Relaxed structures: TaSiC2

In TaSiC2, one Ta atom in 8 was replaced by V, Cr or In. All runs used one cell of 32 atoms, in which the atoms and the lattice relaxed.

V substituting for Ta in TaSiC2 (P63mc), 1 in 8, relaxed in PBE (VASP):
{"group": "P3m1", "cell": {"a": 6.399, "c": 11.062}, "sites": [["C", "1a", 0, 0, 0.2553], ["C", "1b", "1/3", "2/3", 0.7636], ["C", "1c", "2/3", "1/3", 0.4855], ["C", "1c", "2/3", "1/3", 0.987], ["C", "3d", 0.1598, 0.3196, 0.9897], ["C", "3d", 0.1667, 0.3334, 0.4845], ["C", "3d", 0.3332, 0.1666, 0.7617], ["C", "3d", 0.5002, 0.0004, 0.2597], ["Si", "1c", "2/3", "1/3", 0.3106], ["Si", "1c", "2/3", "1/3", 0.8119], ["Si", "3d", 0.1652, 0.3303, 0.3086], ["Si", "3d", 0.1659, 0.3318, 0.8139], ["Ta", "1b", "1/3", "2/3", 0.5663], ["Ta", "3d", 0.0031, 0.5016, 0.0655], ["Ta", "3d", 0.3331, 0.1666, 0.566], ["V", "1a", 0, 0, 0.0627]]}

Cr substituting for Ta in TaSiC2 (P63mc), 1 in 8, spin-polarized, relaxed in PBE (VASP):
{"group": "P3m1", "cell": {"a": 6.4, "c": 11.051}, "sites": [["C", "1a", 0, 0, 0.2555], ["C", "1b", "1/3", "2/3", 0.7634], ["C", "1c", "2/3", "1/3", 0.4842], ["C", "1c", "2/3", "1/3", 0.9861], ["C", "3d", 0.0003, 0.5002, 0.2598], ["C", "3d", 0.1617, 0.3234, 0.9897], ["C", "3d", 0.1665, 0.3329, 0.485], ["C", "3d", 0.3326, 0.1663, 0.7615], ["Cr", "1a", 0, 0, 0.0632], ["Si", "1c", "2/3", "1/3", 0.3097], ["Si", "1c", "2/3", "1/3", 0.8101], ["Si", "3d", 0.1649, 0.3298, 0.309], ["Si", "3d", 0.1661, 0.3322, 0.8151], ["Ta", "1b", "1/3", "2/3", 0.5663], ["Ta", "3d", 0.0014, 0.5007, 0.0654], ["Ta", "3d", 0.3346, 0.1673, 0.5657]]}

In substituting for Ta in TaSiC2 (P63mc), 1 in 8, relaxed in PBE (VASP):
{"group": "P3m1", "cell": {"a": 6.433, "c": 11.202}, "sites": [["C", "1a", 0, 0, 0.2716], ["C", "1b", "1/3", "2/3", 0.759], ["C", "1c", "2/3", "1/3", 0.483], ["C", "1c", "2/3", "1/3", 0.9872], ["C", "3d", 0.0012, 0.5006, 0.2599], ["C", "3d", 0.1663, 0.3327, 0.4871], ["C", "3d", 0.1744, 0.3489, 0.9811], ["C", "3d", 0.3335, 0.1668, 0.7606], ["In", "1a", 0, 0, 0.0756], ["Si", "1c", "2/3", "1/3", 0.3104], ["Si", "1c", "2/3", "1/3", 0.8093], ["Si", "3d", 0.1673, 0.3346, 0.315], ["Si", "3d", 0.1674, 0.3349, 0.8099], ["Ta", "1b", "1/3", "2/3", 0.5645], ["Ta", "3d", 0.004, 0.502, 0.0644], ["Ta", "3d", 0.3365, 0.1683, 0.566]]}
